Relaxed structures: PtNiSi2

Films of PtNiSi2 with (110) faces were cut to different thicknesses. Each has the bulk's composition, and bare surfaces. The in-plane lattice was held at the bulk's, and all atoms relaxed.

The (110) surface of PtNiSi2 (P4mm), 4.6 Å film, relaxed in PBEsol (Quantum ESPRESSO):
8
Lattice="4.8438 0 0 0 4.613 0 0 0 15.3095" pbc="T T F"
Pt 1.595 2.306 6.361
Si 0.797 0 6.569
Ni 3.274 0 6.607
Si 4.021 2.306 6.557
Si 0.797 2.306 8.741
Ni 3.274 2.306 8.702
Si 4.021 0 8.752
Pt 1.595 0 8.948

The (110) surface of PtNiSi2 (P4mm), 6.9 Å film, relaxed in PBEsol (Quantum ESPRESSO):
12
Lattice="4.8438 0 0 0 4.613 0 0 0 17.6191" pbc="T T F"
Si 0.755 0 6.447
Pt 1.619 2.306 6.479
Si 4.034 2.306 6.538
Ni 3.275 0 6.646
Pt 1.61 0 8.81
Si 4.056 0 8.81
Si 0.748 2.306 8.81
Ni 3.284 2.306 8.81
Ni 3.275 0 10.974
Pt 1.619 2.306 11.14
Si 4.034 2.306 11.081
Si 0.755 0 11.173

The (110) surface of PtNiSi2 (P4mm), 9.2 Å film, relaxed in PBEsol (Quantum ESPRESSO):
16
Lattice="4.8438 0 0 0 4.613 0 0 0 19.9286" pbc="T T F"
Pt 1.604 2.306 6.405
Si 0.771 0 6.493
Si 4.009 2.306 6.513
Ni 3.25 0 6.651
Si 0.747 2.306 8.682
Si 4.062 0 8.774
Ni 3.303 2.306 8.822
Pt 1.629 0 8.929
Pt 1.629 2.306 11
Ni 3.303 0 11.107
Si 0.747 0 11.247
Si 4.062 2.306 11.154
Ni 3.25 2.306 13.278
Si 4.009 0 13.415
Si 0.771 2.306 13.435
Pt 1.604 0 13.524
